Relaxed structures: GaGeSiO6

In GaGeSiO6, every Ga atom was replaced by Al or Fe. Each began in the structure of GaGeSiO6, and the atoms and the lattice relaxed within its symmetry.

AlGeSiO6 (P2), held on the lattice of GaGeSiO6, relaxed in LDA (VASP):
{"group": "P2", "cell": {"a": 5.239, "b": 5.926, "c": 5.286, "beta": 118.33}, "sites": [["Al", "1c", 0.5, 0.4979, 0], ["Ge", "1b", 0, 0.8348, 0.5], ["O", "2e", 0.2068, 0.6719, 0.7965], ["O", "2e", 0.2174, 0.0067, 0.4139], ["O", "2e", 0.441, 0.3226, 0.2299], ["Si", "1d", 0.5, 0.1649, 0.5]]}
